Relaxed structures from a DFT study of interstitial Ti in LaAlO3 (R-3c)

They can include metastable forms and reference structures, such as a clean host or a free molecule. Learned potentials proposed many of the starting structures, and made any amorphous part.

A periodic cell (Al16La16O48Ti, charge +4), relaxed in DD-RSH-CAM:
81
Lattice="-5.3688 3.0997 8.7405 -5.3688 -3.0997 -8.7405 0 -6.1993 8.7405" pbc="T T T"
La -5.401 -3.092 -5.486
Al -8.033 -1.571 -4.264
O -5.457 -4.615 -3.398
O -4.111 -2.28 -3.399
O -6.759 -2.309 -3.174
Al -5.361 -3.115 -2.236
O -3.942 -3.935 -1.301
La -5.24 -6.105 -1.217
La -2.713 -1.729 -1.218
La -7.961 -1.612 -1.105
O -6.617 -3.968 -1.047
O -5.25 -1.599 -1.048
Al -2.716 -4.641 -0.067
Al -10.483 -0.156 -0.117
Al -8.029 -4.667 0.02
Al -5.35 -0.028 0.019
O -5.724 -7.684 0.732
O -1.585 -0.513 0.73
O -4.17 -5.366 0.961
O -8.192 -3.025 0.957
O -2.813 -3.021 0.962
O -6.855 -0.704 0.957
La -5.403 -3.088 1.06
O -6.865 -5.287 1.318
O -9.542 -0.7 1.281
O -4.231 -0.726 1.317
Al -5.453 -6.171 2.118
Al -8.088 -1.539 2.136
Al -2.759 -1.507 2.118
O -4.074 -7.119 2.987
O -1.247 -2.225 2.988
La -2.775 -4.608 3.075
O -6.644 -2.374 3.082
O -6.717 -7.022 3.315
La -8.069 -4.525 3.309
O -9.306 -2.383 3.315
O -7.969 -0.061 3.313
La -5.497 -0.069 3.309
O -2.659 0.015 3.313
O -5.268 -4.711 3.364
O -3.929 -2.398 3.364
Al -2.743 -7.76 4.274
Al -5.413 -3.084 4.328
Al -0.027 -3.059 4.273
O -2.922 -6.118 5.244
O -1.541 -3.721 5.242
O -6.837 -3.804 5.338
O -5.5 -1.491 5.339
O -8.061 -6.187 5.43
La -5.472 -6.244 5.365
La -8.06 -1.553 5.387
La -2.708 -1.454 5.364
O -4.051 0.761 5.428
O -9.52 -3.898 5.532
O -6.76 0.88 5.53
O -4.205 -3.783 5.676
Ti -2.747 -4.622 6.279
Al -8.015 -4.67 6.534
Al -5.341 -0.037 6.534
O -0.997 -5.63 7.14
O -6.422 -5.399 7.46
O -3.911 -1.049 7.461
O -7.996 -3.15 7.659
La -5.482 -3.044 7.668
O -6.645 -0.815 7.661
O -9.129 -5.55 7.756
O -5.137 1.37 7.754
O -3.538 -5.566 7.901
O -2.328 -3.465 7.9
Al -1.791 -5.174 8.514
La -8.031 -4.661 9.805
O -5.465 -4.573 9.795
O -4.153 -2.293 9.794
La -5.356 -0.024 9.806
O -6.848 -2.256 9.866
La -3.095 -4.418 10.351
Al -5.554 -3.003 10.913
O -6.761 -3.864 12.006
O -5.415 -1.527 12.004
O -4.121 -3.831 12.084
La -5.267 -3.165 14.03

A periodic cell (Al16La16O48Ti, charge +3, net moment 1 μB), relaxed in DD-RSH-CAM:
81
Lattice="-5.3688 3.0997 8.7405 -5.3688 -3.0997 -8.7405 0 -6.1993 8.7405" pbc="T T T"
La -5.388 -3.137 -5.466
O -4.2 -2.107 -3.436
O -5.349 -4.589 -3.333
O -6.862 -2.374 -3.15
Al -5.393 -3.078 -2.296
O -3.735 -3.726 -1.415
La -2.37 -1.29 -1.368
La -5.366 -6.151 -1.12
La -8.09 -1.57 -1.106
O -6.543 -3.988 -0.963
O -5.277 -1.68 -1.016
Al -5.334 -9.225 0.005
Al -5.359 -0.057 -0.001
Ti -4.073 -2.758 0.129
O -5.235 -7.544 0.947
O -4.122 -4.715 0.868
O -2.368 -2.918 0.86
O -8.221 -3.082 1.075
O -4.086 -1.004 1.067
O -6.813 -0.772 1.086
O -1.419 -0.48 1.094
O -9.519 -0.751 1.176
O -6.912 -5.508 1.262
La -6.031 -3.339 1.568
Al -8.19 -1.47 2.216
Al -2.641 -1.493 2.193
Al -5.476 -6.287 2.268
O -3.898 -6.791 3.071
La -2.694 -4.62 3.249
O -3.991 -2.535 3.206
O -1.288 -2.26 3.176
O -6.622 -7.214 3.311
O -9.387 -2.392 3.31
O -2.844 -0.061 3.332
O -8.167 0.019 3.286
La -5.39 0.003 3.303
La -8.258 -4.711 3.417
O -5.555 -4.747 3.401
O -6.772 -2.236 3.378
Al -2.713 -7.716 4.286
Al -0.043 -3.066 4.362
Al -2.706 1.522 4.374
Al -5.359 -3.11 4.463
O -7.998 -6.146 5.379
O -2.589 -6.139 5.357
O -1.441 -3.719 5.405
La -8.025 -1.563 5.406
La -2.699 -1.553 5.436
O -5.229 -1.509 5.363
O -4.141 0.934 5.428
La -5.393 -6.187 5.472
O -9.482 -3.917 5.519
O -4.102 -3.936 5.524
O -6.772 -3.747 5.541
O -6.797 0.686 5.492
Al -2.66 -4.597 6.51
Al -5.323 -0.053 6.532
Al -8.05 -4.669 6.587
O -1.197 -5.357 7.504
O -3.867 -0.727 7.51
O -9.283 -5.592 7.65
O -6.606 -5.478 7.582
La -5.313 -3.197 7.632
O -6.499 -1.048 7.63
O -3.908 -5.537 7.655
O -2.707 -3.143 7.684
O -5.4 1.485 7.712
O -8.164 -3.202 7.758
Al -7.86 -1.674 8.657
Al -2.76 -1.604 8.692
O -4.19 -2.266 9.734
La -8.028 -4.729 9.828
O -5.294 -4.719 9.806
La -2.722 -4.631 9.821
La -5.33 -0.007 9.817
O -6.855 -2.435 9.938
Al -5.401 -3.138 10.903
O -3.939 -3.807 11.936
O -6.602 -4.025 12.033
O -5.426 -1.584 12.05
La -5.327 -3.075 14.149

A periodic cell (Al16La16O48Ti, charge +2), relaxed in DD-RSH-CAM:
81
Lattice="-5.3688 3.0997 8.7405 -5.3688 -3.0997 -8.7405 0 -6.1993 8.7405" pbc="T T T"
La -5.373 -3.112 -5.473
O -5.311 -4.609 -3.333
O -4.125 -2.177 -3.34
O -6.824 -2.39 -3.189
Al -5.417 -3.125 -2.261
La -2.197 -1.245 -1.505
O -3.907 -3.804 -1.209
La -5.374 -6.187 -1.093
La -8.068 -1.564 -1.098
O -5.447 -1.595 -1.05
O -6.623 -4.023 -1.037
Ti -4.037 -2.334 -0.009
O -5.311 -7.699 1.018
O -8.15 -3.07 1.049
O -2.61 -3.056 1.019
O -1.441 -0.627 1.022
O -4.17 -5.285 1.059
O -6.843 -0.661 1.057
O -6.902 -5.535 1.219
O -9.523 -0.808 1.189
O -4.153 -0.85 1.178
La -5.885 -3.417 1.491
Al -5.375 -6.281 2.2
Al -8.138 -1.502 2.2
Al -2.651 -1.53 2.236
O -3.924 -6.911 3.162
O -1.25 -2.268 3.17
O -6.6 -7.163 3.313
La -2.702 -4.65 3.256
O -3.95 -2.484 3.308
O -9.338 -2.439 3.32
O -6.706 -2.227 3.311
O -2.764 -0.05 3.314
O -8.163 -0.019 3.297
La -5.388 -0.009 3.284
La -8.178 -4.692 3.361
O -5.488 -4.741 3.402
Al -5.369 -3.104 4.45
Al -0.028 -3.079 4.362
Al -2.673 1.522 4.356
O -2.585 -6.119 5.321
O -8.007 -6.158 5.391
O -1.465 -3.7 5.403
La -8.049 -1.55 5.434
O -5.269 -1.534 5.416
La -2.694 -1.548 5.448
O -6.738 0.669 5.412
O -4.104 0.889 5.399
La -5.367 -6.207 5.461
O -9.504 -3.945 5.53
O -6.82 -3.734 5.469
O -4.14 -3.941 5.552
Al -2.692 -4.577 6.517
Al -5.301 -0.055 6.518
Al -8.044 -4.645 6.572
O -6.603 -5.376 7.55
O -1.17 -5.324 7.501
O -3.911 -0.746 7.525
La -5.374 -3.109 7.633
O -9.253 -5.551 7.694
O -3.902 -5.558 7.659
O -2.753 -3.153 7.695
O -8.133 -3.136 7.697
O -6.591 -0.906 7.661
O -5.296 1.51 7.672
Al -5.416 -6.136 8.728
Al -8.018 -1.623 8.728
Al -2.763 -1.598 8.697
Al -10.675 -6.158 8.761
La -8.064 -4.651 9.824
La -2.695 -4.667 9.812
O -5.31 -4.625 9.765
O -4.188 -2.212 9.756
La -5.37 0.005 9.818
O -6.838 -2.384 9.912
Al -5.394 -3.113 10.888
O -3.931 -3.81 11.926
O -6.612 -4.022 11.996
O -5.426 -1.597 12.065
Al -8.069 -4.652 13.01
La -5.265 -3.064 14.1

A periodic cell (Al16La16O48Ti, charge +1, net moment 3 μB), relaxed in DD-RSH-CAM:
81
Lattice="-5.3688 3.0997 8.7405 -5.3688 -3.0997 -8.7405 0 -6.1993 8.7405" pbc="T T T"
La -5.375 -3.111 -5.469
O -5.33 -4.604 -3.355
O -4.12 -2.185 -3.335
O -6.828 -2.4 -3.206
Al -5.413 -3.123 -2.253
La -2.291 -1.298 -1.427
O -3.93 -3.912 -1.252
La -5.361 -6.177 -1.097
La -8.052 -1.564 -1.099
O -5.52 -1.544 -1.119
O -6.631 -4.022 -1.05
Ti -4.035 -2.329 -0.012
O -5.323 -7.698 1.01
O -8.111 -3.067 1.046
O -1.438 -0.634 1.028
O -4.16 -5.303 1.064
O -2.548 -3.112 1.094
O -6.838 -0.654 1.06
O -6.883 -5.508 1.216
O -9.522 -0.813 1.189
O -4.139 -0.746 1.228
La -5.778 -3.359 1.406
Al -5.38 -6.266 2.198
Al -8.123 -1.516 2.196
Al -2.656 -1.534 2.229
O -3.926 -6.916 3.167
La -2.699 -4.64 3.242
O -1.242 -2.258 3.184
O -6.602 -7.151 3.309
La -8.152 -4.684 3.34
O -9.33 -2.451 3.315
O -3.951 -2.474 3.31
O -6.692 -2.25 3.279
O -2.741 -0.054 3.333
O -8.151 -0.032 3.311
La -5.38 -0.015 3.272
O -5.479 -4.725 3.379
Al -5.376 -3.105 4.432
Al -0.025 -3.082 4.362
Al -2.675 1.524 4.356
O -2.592 -6.133 5.34
O -8.004 -6.157 5.389
O -1.466 -3.707 5.408
La -8.058 -1.542 5.446
O -5.286 -1.525 5.406
La -2.695 -1.547 5.446
O -6.747 0.691 5.44
O -4.109 0.895 5.403
La -5.371 -6.217 5.476
O -9.509 -3.937 5.541
O -6.825 -3.733 5.457
O -4.142 -3.94 5.551
Al -2.689 -4.591 6.52
Al -5.314 -0.041 6.521
Al -8.046 -4.645 6.568
O -1.186 -5.349 7.502
O -3.916 -0.744 7.528
O -6.605 -5.354 7.55
La -5.375 -3.106 7.637
O -9.262 -5.558 7.689
O -3.909 -5.552 7.655
O -8.116 -3.157 7.713
O -2.744 -3.158 7.707
O -6.599 -0.906 7.658
O -5.328 1.508 7.673
Al -10.687 -6.168 8.75
Al -5.411 -6.141 8.727
Al -8.026 -1.616 8.731
Al -2.75 -1.588 8.708
O -5.323 -4.6 9.747
La -8.061 -4.652 9.822
La -2.709 -4.679 9.815
O -4.176 -2.2 9.768
La -5.385 0.006 9.817
O -6.833 -2.402 9.909
Al -5.391 -3.111 10.89
O -3.928 -3.819 11.917
O -6.612 -4.022 12.003
O -5.433 -1.6 12.069
Al -8.062 -4.652 13.027
La -5.286 -3.073 14.119

A periodic cell (Al16La16O48Ti, net moment 2 μB), relaxed in DD-RSH-CAM:
81
Lattice="-5.3688 3.0997 8.7405 -5.3688 -3.0997 -8.7405 0 -6.1993 8.7405" pbc="T T T"
La -5.368 -3.111 -5.458
Al -8.036 -1.564 -4.378
O -5.32 -4.603 -3.344
O -4.107 -2.189 -3.323
O -6.811 -2.396 -3.208
Al -5.405 -3.121 -2.236
La -2.28 -1.303 -1.428
O -3.938 -3.929 -1.237
La -5.357 -6.168 -1.076
O -6.645 -4.022 -1.064
La -8.046 -1.567 -1.085
O -5.524 -1.541 -1.11
Ti -4.029 -2.329 0.003
O -5.301 -7.709 1.027
O -8.144 -3.048 1.031
O -4.132 -5.332 1.08
O -2.54 -3.121 1.12
O -6.831 -0.646 1.079
O -1.419 -0.635 1.054
O -6.861 -5.545 1.182
O -9.51 -0.799 1.194
O -4.127 -0.732 1.242
La -5.801 -3.368 1.441
Al -5.363 -6.272 2.204
Al -8.122 -1.503 2.206
Al -2.654 -1.533 2.238
O -3.922 -6.927 3.18
La -2.705 -4.638 3.247
O -1.244 -2.255 3.205
O -6.595 -7.151 3.308
La -8.098 -4.651 3.317
O -3.944 -2.46 3.333
O -9.337 -2.43 3.316
O -6.697 -2.208 3.334
O -8.159 -0.017 3.31
La -5.375 -0.019 3.282
O -2.736 -0.048 3.342
O -5.438 -4.741 3.413
Al -0.014 -3.083 4.371
Al -5.361 -3.097 4.452
O -2.593 -6.122 5.338
O -7.983 -6.157 5.403
O -1.45 -3.708 5.426
O -5.262 -1.526 5.432
O -6.732 0.676 5.426
O -4.094 0.899 5.419
La -5.359 -6.213 5.487
O -9.496 -3.93 5.546
O -6.799 -3.73 5.484
La -8.05 -1.534 5.457
La -2.682 -1.544 5.456
O -4.125 -3.929 5.561
Al -2.684 -4.59 6.531
Al -5.305 -0.04 6.531
Al -8.039 -4.644 6.571
O -1.187 -5.332 7.53
O -3.918 -0.75 7.535
O -6.608 -5.353 7.573
La -5.368 -3.107 7.649
O -9.262 -5.551 7.689
O -3.918 -5.534 7.658
O -8.107 -3.154 7.716
O -2.752 -3.152 7.704
O -6.6 -0.9 7.661
O -5.305 1.504 7.693
Al -5.401 -6.144 8.739
Al -8.026 -1.612 8.743
Al -2.748 -1.588 8.707
Al -10.681 -6.168 8.76
La -2.7 -4.678 9.82
La -8.055 -4.644 9.828
O -5.313 -4.6 9.762
O -4.165 -2.204 9.772
La -5.377 0.011 9.825
O -6.814 -2.401 9.906
Al -5.378 -3.106 10.903
O -3.923 -3.819 11.928
O -6.611 -4.015 12.006
O -5.437 -1.593 12.073
Al -8.056 -4.65 13.034
La -5.285 -3.071 14.132

A periodic cell (Al16La16O48Ti, charge +2, net moment 2 μB), relaxed in DD-RSH-CAM:
81
Lattice="-5.3688 3.0997 8.7405 -5.3688 -3.0997 -8.7405 0 -6.1993 8.7405" pbc="T T T"
La -5.368 -3.108 -5.466
O -5.294 -4.616 -3.311
O -4.13 -2.169 -3.344
O -6.838 -2.424 -3.217
Al -5.424 -3.107 -2.263
La -2.239 -1.266 -1.468
O -3.884 -3.787 -1.217
La -5.367 -6.191 -1.104
La -8.064 -1.561 -1.103
O -5.509 -1.549 -1.111
O -6.604 -4.015 -1.021
Ti -4.04 -2.34 -0.007
O -5.322 -7.698 1.014
O -1.458 -0.637 1.006
O -4.179 -5.27 1.051
O -8.125 -3.079 1.064
O -2.551 -3.107 1.084
O -6.848 -0.663 1.051
O -6.895 -5.514 1.226
O -4.17 -0.866 1.179
O -9.532 -0.822 1.187
La -5.843 -3.392 1.456
Al -5.379 -6.271 2.2
Al -8.134 -1.508 2.198
Al -2.644 -1.547 2.236
O -3.919 -6.896 3.161
La -2.694 -4.647 3.248
O -1.237 -2.233 3.198
O -6.6 -7.16 3.312
O -3.947 -2.487 3.31
O -9.33 -2.439 3.326
O -6.693 -2.241 3.286
O -8.156 -0.023 3.302
La -5.385 -0.005 3.279
O -2.781 -0.042 3.29
La -8.177 -4.69 3.364
O -5.498 -4.727 3.384
Al -5.372 -3.107 4.443
Al -0.025 -3.077 4.366
Al -2.677 1.52 4.352
O -2.574 -6.132 5.339
O -7.99 -6.17 5.407
O -1.466 -3.701 5.405
La -8.052 -1.552 5.437
La -2.702 -1.551 5.441
O -5.28 -1.531 5.412
O -6.752 0.682 5.44
O -4.113 0.889 5.392
La -5.377 -6.208 5.469
O -9.507 -3.958 5.524
O -6.827 -3.732 5.459
O -4.144 -3.955 5.551
Al -2.688 -4.585 6.517
Al -5.306 -0.048 6.521
Al -8.048 -4.64 6.572
O -1.177 -5.344 7.494
O -3.9 -0.731 7.527
O -6.604 -5.33 7.563
La -5.37 -3.104 7.639
O -3.894 -5.574 7.663
O -9.256 -5.548 7.699
O -2.741 -3.153 7.699
O -8.153 -3.121 7.685
O -6.582 -0.907 7.67
O -5.321 1.519 7.657
Al -5.427 -6.141 8.716
Al -8.005 -1.62 8.741
Al -2.756 -1.592 8.704
Al -10.683 -6.164 8.753
La -8.064 -4.66 9.819
La -2.702 -4.664 9.823
O -5.288 -4.641 9.778
O -4.185 -2.214 9.753
La -5.372 0.003 9.821
O -6.837 -2.433 9.9
Al -5.39 -3.118 10.888
O -3.927 -3.796 11.932
O -6.606 -4.025 12.007
O -5.444 -1.585 12.048
Al -8.066 -4.648 13.017
La -5.265 -3.067 14.097

A periodic cell (Al16La16O48Ti, charge +3, atomic moments summing to 1 μB), relaxed in r2SCAN:
81
Lattice="-5.3688 3.0997 8.7405 -5.3688 -3.0997 -8.7405 0 -6.1993 8.7405" pbc="T T T"
La -5.222 -2.966 -5.595
O -5.207 -4.52 -3.431
O -6.635 -2.16 -3.269
O -3.992 -2.161 -3.17
Al -5.297 -3.064 -2.14
O -6.733 -4.067 -1.233
La -5.401 -6.181 -1.067
O -4.003 -3.887 -1.113
La -2.634 -1.635 -1.076
La -8.019 -1.522 -1.077
O -5.491 -1.663 -0.954
Al -2.735 -4.644 0.038
Al -5.355 -0.057 0.024
Al -8.051 -4.613 0.112
O -5.304 -7.697 1.037
O -2.616 -3.065 1.032
O -7.941 -2.994 0.975
O -1.418 -0.667 1.019
O -6.75 -5.401 1.137
La -5.355 -3.089 1.123
O -6.789 -0.596 1.133
O -4.088 -5.286 1.155
O -4.128 -0.861 1.189
O -9.467 -0.797 1.178
Al -2.683 -1.562 2.098
Al -5.372 -6.153 2.193
Al -8.026 -1.546 2.188
O -6.672 -7.002 3.241
O -6.594 -2.229 3.23
O -1.189 -2.234 3.153
O -2.725 0.104 3.17
O -3.984 -6.954 3.255
La -8.021 -4.641 3.288
La -2.695 -4.63 3.295
O -9.259 -2.518 3.252
La -5.367 0.021 3.252
O -5.431 -4.665 3.376
O -3.88 -2.443 3.353
O -8.155 -0.05 3.37
Al -8.054 -7.595 4.34
Al -10.649 -3.064 4.316
Al -5.428 -3.106 4.36
Al -8.012 1.555 4.39
La -2.164 -1.089 4.982
O -8.019 -6.087 5.389
O -2.527 -6.13 5.353
La -5.383 -6.237 5.479
O -6.897 -3.68 5.463
O -5.156 -1.61 5.497
La -8.058 -1.522 5.475
O -6.681 0.694 5.479
O -3.971 0.846 5.477
O -9.617 -3.89 5.607
O -4.295 -4.051 5.678
O -1.825 -3.455 5.651
Ti -3.61 -2.478 6.428
Al -2.668 -4.866 6.63
Al -8.125 -4.644 6.556
Al -5.333 -0.031 6.558
O -1.205 -5.39 7.542
O -6.646 -5.427 7.587
O -6.69 -0.91 7.63
O -3.988 -0.919 7.6
O -3.912 -5.725 7.662
O -9.308 -5.591 7.658
O -5.366 1.442 7.712
O -8.167 -3.181 7.778
La -5.719 -3.233 7.9
O -2.92 -3.288 7.958
Al -5.354 3.087 8.716
O -5.258 -4.613 9.8
La -5.367 0.018 9.835
La -8.096 -4.67 9.883
La -2.687 -4.683 9.893
O -6.786 -2.353 9.924
O -4.102 -2.091 9.99
Al -5.383 -3.065 11.002
O -6.658 -4.039 11.984
O -4.003 -3.786 12.016
O -5.575 -1.587 12.222
La -5.321 -3.159 14.215
